Monoclinic Sr5AsP7 from first principles

Sr5AsP7 was derived from Ca5P8 (C2/m) by replacing 12.5% of the P by As in an ordered pattern, then replacing Ca by Sr.

Method
The geometry is from r2SCAN (our DFT code, 500 eV cutoff) under symmetry constraints. Single-point runs followed with G0W0@r2SCAN (VASP). Values from PBEsol (our DFT code) follow a separate relaxation.

Computing times, on virtual CPUs of a shared AMD EPYC server
Method | k-points | One run
r2SCAN (our DFT code) | 5×5×4 | 2.8 min on 1 CPU
PBEsol (our DFT code) | 5×5×4 | 74 s on 1 CPU
r2SCAN+D4 (our DFT code) | 5×5×4 | 90 s on 1 CPU
mTASK (VASP) | 5×5×4 | not given
ωB97X (VASP) | 3×3×2 | not given
HSE06 (VASP) | 3×3×2 | not given
G0W0@r2SCAN (VASP) | 3×3×2 | not given
evGW0@r2SCAN (VASP) | 3×3×2 | not given
One run is the wall time to compute the 13-atom cell from scratch, at fixed geometry with those k-points, plus any analysis of its bands, orbitals and charges, which differs between methods.

The G0W0@r2SCAN gap is rough, as its basis and k-mesh aren't fully converged. The formation energy's elemental references include orthorhombic P.

Structure
{"space_group": "Cm (No. 8)", "abc_angstrom": [7.291, 12.494, 7.883], "angles": [90, 108.08, 90], "sites": [["As", "2a", 0.2815, 0, 0.7398], ["P", "2a", 0.7096, 0, 0.2608], ["P", "2a", 0.449, 0, 0.3389], ["P", "2a", 0.5584, 0, 0.659], ["P", "4b", 0.2252, 0.3531, 0.7355], ["P", "4b", 0.2766, 0.146, 0.2649], ["Sr", "2a", 0.9995, 0, 0.0009], ["Sr", "4b", 0.0027, 0.3231, 0.002], ["Sr", "4b", 0.4965, 0.3329, 0.4979]]}

Properties
Method | Band gap (eV) | Formation energy (eV/atom) | Volume per atom (Å³) | Mean static permittivity
r2SCAN | 1.33 | −1.059 | 26.26 | 16.8
G0W0@r2SCAN | 1.96 | n/a | n/a | n/a
PBEsol | 1.00 | −0.903 | 25.35 | n/a

In r2SCAN the valence edge is mainly P p and As p. The self-consistent evGW0@r2SCAN in the program VASP gives a band gap of 2.03 eV. ωB97X typically makes a semiconductor's gap 4.2 eV too wide. The hybrid ωB97X in the program VASP disagrees on the band gap, giving 6.20 eV.

Stability
At 0 K, r2SCAN finds no imaginary vibration at the zone centre.